Relaxed structures: Ca6Se3O2

Biaxial strain was applied to Ca6Se3O2 in the (001) plane. Positive strain is tensile. Indices refer to the conventional cell of the ordered crystal (C2/m). The atoms and the rest of the lattice relaxed, so that the only stress is the imposed one.

Ca6Se3O2 (C2/m), relaxed in r2SCAN (our DFT code):
{"group": "C2/m", "cell": {"a": 6.594, "b": 11.83, "c": 6.697, "beta": 107.0}, "sites": [["Ca", "4i", 0.2, 0.5, 0.2399], ["Ca", "8j", 0.2414, 0.3196, 0.7842], ["O", "4g", 0, 0.3292, 0], ["Se", "2a", 0, 0, 0], ["Se", "4h", 0, 0.1601, 0.5]]}

Ca6Se3O2 (C2/m), relaxed in vdW-DF2 (VASP):
{"group": "C2/m", "cell": {"a": 6.709, "b": 12.067, "c": 6.83, "beta": 106.77}, "sites": [["Ca", "4i", 0.2, 0.5, 0.2418], ["Ca", "8j", 0.2376, 0.3213, 0.784], ["O", "4g", 0, 0.3308, 0], ["Se", "2a", 0, 0, 0], ["Se", "4h", 0, 0.1609, 0.5]]}

Ca6Se3O2 (C2/m), relaxed in r2SCANh (our DFT code):
{"group": "C2/m", "cell": {"a": 6.594, "b": 11.827, "c": 6.687, "beta": 106.93}, "sites": [["Ca", "4i", 0.1999, 0.5, 0.2406], ["Ca", "8j", 0.2408, 0.3199, 0.7841], ["O", "4g", 0, 0.3297, 0], ["Se", "2a", 0, 0, 0], ["Se", "4h", 0, 0.1602, 0.5]]}

Ca6Se3O2 (C2/m), relaxed in LDA (CP2K):
{"group": "C2/m", "cell": {"a": 6.476, "b": 11.601, "c": 6.589, "beta": 107.07}, "sites": [["Ca", "4i", 0.1972, 0.5, 0.2376], ["Ca", "8j", 0.2419, 0.3191, 0.7837], ["O", "4g", 0, 0.3298, 0], ["Se", "2a", 0, 0, 0], ["Se", "4h", 0, 0.1585, 0.5]]}

Ca6Se3O2 (C2/m), -1% biaxial strain in the (001) plane, relaxed in r2SCAN (our DFT code):
{"group": "C2/m", "cell": {"a": 6.529, "b": 11.708, "c": 6.728, "beta": 106.78}, "sites": [["Ca", "4i", 0.1983, 0.5, 0.2387], ["Ca", "8j", 0.2418, 0.3193, 0.7839], ["O", "4g", 0, 0.3295, 0], ["Se", "2a", 0, 0, 0], ["Se", "4h", 0, 0.1596, 0.5]]}

Ca6Se3O2 (C2/m), -1% biaxial strain in the (001) plane, relaxed in PBEsol (our DFT code):
{"group": "C2/m", "cell": {"a": 6.469, "b": 11.585, "c": 6.67, "beta": 106.78}, "sites": [["Ca", "4i", 0.1963, 0.5, 0.2362], ["Ca", "8j", 0.2428, 0.3184, 0.784], ["O", "4g", 0, 0.3292, 0], ["Se", "2a", 0, 0, 0], ["Se", "4h", 0, 0.1581, 0.5]]}

Ca6Se3O2 (C2/m), -1% biaxial strain in the (001) plane, relaxed in r2SCANh (our DFT code):
{"group": "C2/m", "cell": {"a": 6.529, "b": 11.707, "c": 6.717, "beta": 106.72}, "sites": [["Ca", "4i", 0.1983, 0.5, 0.2395], ["Ca", "8j", 0.2412, 0.3195, 0.7838], ["O", "4g", 0, 0.3299, 0], ["Se", "2a", 0, 0, 0], ["Se", "4h", 0, 0.1597, 0.5]]}

Ca6Se3O2 (C2/m), -0.5% biaxial strain in the (001) plane, relaxed in r2SCAN (our DFT code):
{"group": "C2/m", "cell": {"a": 6.562, "b": 11.767, "c": 6.712, "beta": 106.89}, "sites": [["Ca", "4i", 0.1991, 0.5, 0.2392], ["Ca", "8j", 0.2416, 0.3195, 0.784], ["O", "4g", 0, 0.3294, 0], ["Se", "2a", 0, 0, 0], ["Se", "4h", 0, 0.1598, 0.5]]}

Ca6Se3O2 (C2/m), -0.5% biaxial strain in the (001) plane, relaxed in PBEsol (our DFT code):
{"group": "C2/m", "cell": {"a": 6.502, "b": 11.643, "c": 6.654, "beta": 106.89}, "sites": [["Ca", "4i", 0.1971, 0.5, 0.237], ["Ca", "8j", 0.2427, 0.3186, 0.7841], ["O", "4g", 0, 0.3289, 0], ["Se", "2a", 0, 0, 0], ["Se", "4h", 0, 0.1584, 0.5]]}

Ca6Se3O2 (C2/m), -0.5% biaxial strain in the (001) plane, relaxed in r2SCANh (our DFT code):
{"group": "C2/m", "cell": {"a": 6.562, "b": 11.766, "c": 6.702, "beta": 106.82}, "sites": [["Ca", "4i", 0.1991, 0.5, 0.24], ["Ca", "8j", 0.241, 0.3197, 0.7839], ["O", "4g", 0, 0.3298, 0], ["Se", "2a", 0, 0, 0], ["Se", "4h", 0, 0.16, 0.5]]}

Ca6Se3O2 (C2/m), +0.5% biaxial strain in the (001) plane, relaxed in r2SCAN (our DFT code):
{"group": "C2/m", "cell": {"a": 6.628, "b": 11.885, "c": 6.683, "beta": 107.1}, "sites": [["Ca", "4i", 0.2008, 0.5, 0.2404], ["Ca", "8j", 0.2413, 0.3197, 0.7843], ["O", "4g", 0, 0.3291, 0], ["Se", "2a", 0, 0, 0], ["Se", "4h", 0, 0.1603, 0.5]]}

Ca6Se3O2 (C2/m), +0.5% biaxial strain in the (001) plane, relaxed in PBEsol (our DFT code):
{"group": "C2/m", "cell": {"a": 6.567, "b": 11.76, "c": 6.623, "beta": 107.11}, "sites": [["Ca", "4i", 0.1988, 0.5, 0.2385], ["Ca", "8j", 0.2424, 0.3189, 0.7845], ["O", "4g", 0, 0.3284, 0], ["Se", "2a", 0, 0, 0], ["Se", "4h", 0, 0.159, 0.5]]}

Ca6Se3O2 (C2/m), +0.5% biaxial strain in the (001) plane, relaxed in r2SCANh (our DFT code):
{"group": "C2/m", "cell": {"a": 6.627, "b": 11.885, "c": 6.672, "beta": 107.04}, "sites": [["Ca", "4i", 0.2007, 0.5, 0.2411], ["Ca", "8j", 0.2406, 0.32, 0.7842], ["O", "4g", 0, 0.3297, 0], ["Se", "2a", 0, 0, 0], ["Se", "4h", 0, 0.1604, 0.5]]}

Ca6Se3O2 (C2/m), +1% biaxial strain in the (001) plane, relaxed in r2SCAN (our DFT code):
{"group": "C2/m", "cell": {"a": 6.661, "b": 11.944, "c": 6.668, "beta": 107.21}, "sites": [["Ca", "4i", 0.2017, 0.5, 0.241], ["Ca", "8j", 0.2411, 0.3199, 0.7845], ["O", "4g", 0, 0.3289, 0], ["Se", "2a", 0, 0, 0], ["Se", "4h", 0, 0.1605, 0.5]]}

Ca6Se3O2 (C2/m), +1% biaxial strain in the (001) plane, relaxed in PBEsol (our DFT code):
{"group": "C2/m", "cell": {"a": 6.6, "b": 11.819, "c": 6.608, "beta": 107.22}, "sites": [["Ca", "4i", 0.1997, 0.5, 0.2392], ["Ca", "8j", 0.2424, 0.319, 0.7847], ["O", "4g", 0, 0.328, 0], ["Se", "2a", 0, 0, 0], ["Se", "4h", 0, 0.1592, 0.5]]}

Ca6Se3O2 (C2/m), +1% biaxial strain in the (001) plane, relaxed in vdW-DF2 (VASP):
{"group": "C2/m", "cell": {"a": 6.785, "b": 12.174, "c": 6.752, "beta": 106.42}, "sites": [["Ca", "4i", 0.1999, 0.5, 0.2358], ["Ca", "8j", 0.2253, 0.3273, 0.778], ["O", "4g", 0, 0.3456, 0], ["Se", "2a", 0, 0, 0], ["Se", "4h", 0, 0.1621, 0.5]]}

Ca6Se3O2 (C2/m), +1% biaxial strain in the (001) plane, relaxed in r2SCANh (our DFT code):
{"group": "C2/m", "cell": {"a": 6.66, "b": 11.944, "c": 6.658, "beta": 107.14}, "sites": [["Ca", "4i", 0.2016, 0.5, 0.2417], ["Ca", "8j", 0.2404, 0.3202, 0.7843], ["O", "4g", 0, 0.3296, 0], ["Se", "2a", 0, 0, 0], ["Se", "4h", 0, 0.1607, 0.5]]}

Ca6Se3O2 (C2/m), +1% biaxial strain in the (001) plane, relaxed in LDA (CP2K):
{"group": "C2/m", "cell": {"a": 6.541, "b": 11.717, "c": 6.559, "beta": 107.29}, "sites": [["Ca", "4i", 0.1988, 0.5, 0.2391], ["Ca", "8j", 0.2416, 0.3194, 0.7839], ["O", "4g", 0, 0.3292, 0], ["Se", "2a", 0, 0, 0], ["Se", "4h", 0, 0.1592, 0.5]]}

Ca6Se3O2 (C2/m), +1% biaxial strain in the (001) plane, other dimensions held, relaxed in r2SCAN (our DFT code):
{"group": "C2/m", "cell": {"a": 6.661, "b": 11.944, "c": 6.702, "beta": 107.15}, "sites": [["Ca", "4i", 0.2026, 0.5, 0.2417], ["Ca", "8j", 0.242, 0.3194, 0.7851], ["O", "4g", 0, 0.3275, 0], ["Se", "2a", 0, 0, 0], ["Se", "4h", 0, 0.1606, 0.5]]}

Ca6Se3O2 (C2/m), +1% biaxial strain in the (001) plane, other dimensions held, relaxed in PBEsol (our DFT code):
{"group": "C2/m", "cell": {"a": 6.6, "b": 11.819, "c": 6.644, "beta": 107.15}, "sites": [["Ca", "4i", 0.2006, 0.5, 0.2395], ["Ca", "8j", 0.243, 0.3187, 0.7851], ["O", "4g", 0, 0.3268, 0], ["Se", "2a", 0, 0, 0], ["Se", "4h", 0, 0.1594, 0.5]]}

Ca6Se3O2 (C2/m), +1% biaxial strain in the (001) plane, other dimensions held, relaxed in r2SCANh (our DFT code):
{"group": "C2/m", "cell": {"a": 6.66, "b": 11.944, "c": 6.693, "beta": 107.09}, "sites": [["Ca", "4i", 0.2025, 0.5, 0.2424], ["Ca", "8j", 0.2413, 0.3197, 0.7849], ["O", "4g", 0, 0.328, 0], ["Se", "2a", 0, 0, 0], ["Se", "4h", 0, 0.1608, 0.5]]}
